Crystal record: SnPb2SiO8 (Immm)

SnPb2SiO8 was derived from SnGe2SiO8 (Immm; itself made from SiO2 by substitution) by replacing Ge by Pb.

How was it computed?
HSE06: hybrid DFT (our DFT code), gave the structure
r2SCAN: meta-GGA DFT (our DFT code), relaxed for itself
SevenNet-l3i5: machine-learned potential, relaxed for itself

Computing times, on virtual CPUs of a shared AMD EPYC server
Method | k-points | One run
HSE06 (our DFT code) | 5×5×5 | 57 s on 2 CPUs
HSE06 (VASP) | 3×3×3 | not given
r2SCAN (our DFT code) | 5×5×5 | 30 s on 1 CPU
r2SCAN+rVV10 (VASP) | 5×5×5 | not given
TM (VASP) | 5×5×5 | not given
DSH (VASP) | 3×3×3 | not given
SevenNet-l3i5 | n/a | under 1 s on 1 CPU
One run is the wall time to compute the 12-atom cell from scratch, at fixed geometry with those k-points, plus any analysis of its bands, orbitals and charges, which differs between methods. One run of DSH (VASP) leaves out the run for its permittivity. Semilocal runs correct the energies, forces and stresses of HSE06 (VASP) for a coarse k-mesh, and a single run's time leaves them out.

Spin-orbit coupling is left out of the properties listed below, though the crystal holds Pb.

What does the calculation predict?
Band gap (eV): HSE06 gives 1.67, r2SCAN gives 0.42
Formation energy (eV/atom): HSE06 gives −1.348, r2SCAN gives −1.536, SevenNet-l3i5 gives −1.354
Volume per atom (Å³): HSE06 gives 11.75, r2SCAN gives 11.89, SevenNet-l3i5 gives 12.41
Harmonic-mean electron mass (m_e): r2SCAN gives 0.151

In HSE06 the gap is direct; the valence edge is mainly O p; the conduction edge is mainly Pb s and O s. The hybrid DSH in the program VASP disagrees on the band gap, giving 2.34 eV. TM typically makes a semiconductor's gap 1.0 eV too narrow. TM in the program VASP disagrees on the band gap, giving 0.00 eV.

What is known of its stability?
At 0 K, PBEsol in our DFT code finds it unstable against strain.

Where are the atoms?
The crystal is orthorhombic (Immm). Its primitive cell in POSCAR format:
SnPb2SiO8
1.0
-3.1276 3.3632 3.3519
3.1276 -3.3632 3.3519
3.1276 3.3632 -3.3519
O Si Pb Sn
8 1 2 1
Direct
0.6756 0.7196 0.3952
0.2161 0.2161 0
0.3244 0.7196 0.044
0.7839 0.7839 0
0.6756 0.2804 0.956
0.2061 0.7061 0.5
0.3244 0.2804 0.6048
0.7939 0.2939 0.5
0.5 0.5 0
0 0.7506 0.7506
0 0.2494 0.2494
0.5 0 0.5